Magnetic moments of Lu5Nd3VCd3 (P63mc)

The starting structure is that of Lu8CoIn3 (P63mc), with the Lu on one of its sites replaced by Nd, Co replaced by V, and In replaced by Cd.

VASP relaxed the atoms and the lattice in PBE, with PBE PAW potentials (V_pv, Cd, Nd_3, Lu_3), a 520 eV cutoff, Gaussian smearing of 0.1 eV and 3×3×4 k-points along the computed cell's own vectors. The spins are collinear and spin–orbit coupling is left out, so no moment has an orbital part. An atom's moment is the part within a sphere round it, so the atoms' moments needn't add up to the cell's. In a test, such moments on V to Ni lay typically 0.2 to 0.4 μB from measured ordered moments. In a test, a search of spin orders like the one below ended with antiparallel spins for three in four known antiferromagnets, and with parallel ones for seven in eight ferromagnets.

Computing times, on virtual CPUs of a shared server
Method | k-points | Work | Runs | Total CPU time
PBE (VASP) | 3×3×4 | 1 cell of 24 atoms, relaxed | 3 | 4.2 h
A total includes any relaxation, mostly from another method's geometry, and further runs for band edges, spin states, other properties or references, whose cells and meshes can differ.

The 4f electrons of Nd are frozen in the core, as in Nd³⁺, so no computed moment includes theirs. By Hund's rules the free ion has 3.27 μB, from spin and orbit together, and a crystal's field can lower that. The PBE formation energy is against the pure elements, each relaxed by the same method, and has no fitted corrections. In a test on known compounds, such values lay typically 0.05 eV per atom from measured enthalpies, and over 0.18 in one case of ten. It doesn't show whether the crystal is stable against other compounds.

The crystal is hexagonal (P63mc). Its 24-atom cell in fractional coordinates:
a, b, c = 10.588, 10.588, 6.811 Å; α, β, γ = 90°, 90°, 120°
V 0.3333 0.6667 0.8195
V 0.6667 0.3333 0.3195
Cd 0.6759 0.838 0.2638
Cd 0.162 0.838 0.2638
Cd 0.162 0.3241 0.2638
Cd 0.3241 0.162 0.7638
Cd 0.838 0.162 0.7638
Cd 0.838 0.6759 0.7638
Nd 0.0515 0.5257 0.0319
Nd 0.4743 0.5257 0.0319
Nd 0.4743 0.9485 0.0319
Nd 0.9485 0.4743 0.5319
Nd 0.5257 0.4743 0.5319
Nd 0.5257 0.0515 0.5319
Lu 0.3438 0.1719 0.2266
Lu 0.8281 0.1719 0.2266
Lu 0.8281 0.6562 0.2266
Lu 0.6562 0.8281 0.7266
Lu 0.1719 0.8281 0.7266
Lu 0.1719 0.3438 0.7266
Lu 0.3333 0.6667 0.3914
Lu 0.6667 0.3333 0.8914
Lu 0 0 0.9998
Lu 0 0 0.4998

Spin moments in μB, without the 4f electrons of Nd, in the same order of atoms:
PBE: 2.15 2.15 0.00 0.00 0.00 0.00 0.00 0.00 −0.02 −0.02 −0.02 −0.02 −0.02 −0.02 0.04 0.04 0.04 0.04 0.04 0.04 0.09 0.09 0.02 0.02

Property | Method and value
Net spin moment of the 24-atom cell, without the 4f electrons of Nd | PBE gives 5.26 μB
Formation energy | PBE gives −0.058 eV/atom
Volume | PBE gives 27.55 Å³ per atom

In PBE the state given has parallel spins, and no gap or one of under 0.1 eV. Its spins started with sizes of 2.5 μB on V. The crystal was first relaxed from a start with parallel spins, and one other pattern of signs was then tried at that geometry. The first state is the one given. The other had antiparallel spins that cancel, and lay 35 meV per atom of V above it. An order that wasn't tried may lie lower. The relaxation kept the symmetry of the atoms and their starting spins. Any distortions of under 0.02 Å were then averaged out.